Relaxed structures: MoWSe4

In MoWSe4, one Se atom in 16 (next to 3 Mo) was replaced by S, As or Bi. All runs used one cell of 24 atoms, in which the atoms and the lattice relaxed.

S substituting for Se (next to 3 Mo) in MoWSe4 (P-6m2), 1 in 16, relaxed in PBE+D3(BJ) (GPAW):
{"group": "P3m1", "cell": {"a": 6.536, "c": 12.713}, "sites": [["Mo", "1b", "1/3", "2/3", 0.2515], ["Mo", "3d", 0.3299, 0.165, 0.2516], ["S", "1a", 0, 0, 0.3708], ["Se", "1a", 0, 0, 0.1175], ["Se", "1b", "1/3", "2/3", 0.617], ["Se", "1b", "1/3", "2/3", 0.8824], ["Se", "3d", 0.3326, 0.1663, 0.6167], ["Se", "3d", 0.3336, 0.1668, 0.8825], ["Se", "3d", 0.5001, 0.0001, 0.3833], ["Se", "3d", 0.5003, 0.0005, 0.1201], ["W", "1a", 0, 0, 0.7499], ["W", "3d", 0.5001, 0.0002, 0.7496]]}

As substituting for Se (next to 3 Mo) in MoWSe4 (P-6m2), 1 in 16, relaxed in PBE+D3(BJ) (GPAW):
{"group": "P3m1", "cell": {"a": 6.572, "c": 12.533}, "sites": [["As", "1a", 0, 0, 0.3853], ["Mo", "1b", "1/3", "2/3", 0.2533], ["Mo", "3d", 0.3333, 0.1666, 0.2526], ["Se", "1a", 0, 0, 0.12], ["Se", "1b", "1/3", "2/3", 0.6139], ["Se", "1b", "1/3", "2/3", 0.8814], ["Se", "3d", 0.002, 0.501, 0.1194], ["Se", "3d", 0.3313, 0.1656, 0.6135], ["Se", "3d", 0.3339, 0.1669, 0.882], ["Se", "3d", 0.5004, 0.0007, 0.3847], ["W", "1a", 0, 0, 0.7481], ["W", "3d", 0.5002, 0.0005, 0.7472]]}

Bi substituting for Se (next to 3 Mo) in MoWSe4 (P-6m2), 1 in 16, spin-polarized, relaxed in PBE+D3(BJ) (GPAW):
{"group": "P3m1", "cell": {"a": 6.559, "c": 12.964}, "sites": [["Bi", "1a", 0, 0, 0.4075], ["Mo", "1b", "1/3", "2/3", 0.2446], ["Mo", "3d", 0.3327, 0.1663, 0.2423], ["Se", "1a", 0, 0, 0.1154], ["Se", "1b", "1/3", "2/3", 0.6227], ["Se", "1b", "1/3", "2/3", 0.8841], ["Se", "3d", 0.0003, 0.5002, 0.1144], ["Se", "3d", 0.0011, 0.5005, 0.3731], ["Se", "3d", 0.3328, 0.1664, 0.8834], ["Se", "3d", 0.3356, 0.1678, 0.6238], ["W", "1a", 0, 0, 0.7529], ["W", "3d", 0.0011, 0.5006, 0.7538]]}
